Computed properties of SrAg3Ga2 (P6/mmm)

SrAg3Ga2 was built from SrPt3Ga2 (P6/mmm) by replacing Pt by Ag.

Method
We optimised the atoms and lattice with plane-wave r2SCAN in our DFT code, keeping the symmetry. For comparison we relaxed it with the hybrid HSE06 (our DFT code).

Computing times, on virtual CPUs of a shared AMD EPYC server
Method | k-points | One run
r2SCAN (our DFT code) | 8×8×9 | 40 s on 1 CPU
SCAN (VASP) | 8×8×9 | not given
MS1 (VASP) | 8×8×9 | not given
HSE06 (our DFT code) | 7×7×7 | 38 s on 6 CPUs
One run is the wall time to compute the 6-atom cell from scratch, at fixed geometry with those k-points, plus any analysis of its bands, orbitals and charges, which differs between methods.

The plasma energy is the unscreened one, from the bands' slopes on the Fermi surface, which was sampled on a fine grid of its own, and not on the k-mesh. It is not the plasmon's energy, which is shifted by transitions between bands. Among metals that have been measured, Drude fits to optical data mostly come within 10% of such values for simple and noble metals. They are up to about 40% lower for transition metals and their compounds, and lower still for strongly correlated ones. The mean over directions is a root mean square, and can be far from the value in any one direction: here the values in the basal plane and along c differ by a factor of up to 1.5. The resistivity is only the part that phonons cause in a perfect, ordered crystal, by the Boltzmann equation with harmonic phonons and no thermal expansion. In tests, half of 74 compounds measured 1.1 to 2 times r2SCAN's value, or 1.2 to 2.1 times PBEsol's, in part from their defects. A quarter measured more, carbides often several times as much, and a few about a third less than was computed. The mean over directions is the inverse of the mean conductivity, and is near a polycrystal's value. HSE06 tends to make a metal's bands too wide and its moments too large, so a GGA is often nearer to measurement.

Structure
The crystal is hexagonal (P6/mmm). Its primitive cell in extended XYZ format, in Å:
6
Lattice="5.789 0 0 -2.8945 5.0134 0 0 0 4.3111" pbc="T T T"
Ga 0 3.342 0
Ga 2.895 1.671 0
Sr 0 0 0
Ag 2.895 0 2.156
Ag 1.447 2.507 2.156
Ag -1.447 2.507 2.156

Properties
Property | r2SCAN | HSE06
Formation energy (eV/atom) | −0.235 | −0.240
Volume per atom (Å³) | 20.85 | 21.36
Resistivity from phonons at 300 K (mean over directions), in μΩ cm | 31.7 | n/a
Drude plasma energy (mean over directions), in eV | 5.31 | n/a

It has no band gap in r2SCAN. It has none in HSE06 either.

Stability
At 0 K, r2SCAN finds no imaginary vibration in a supercell of 72 atoms.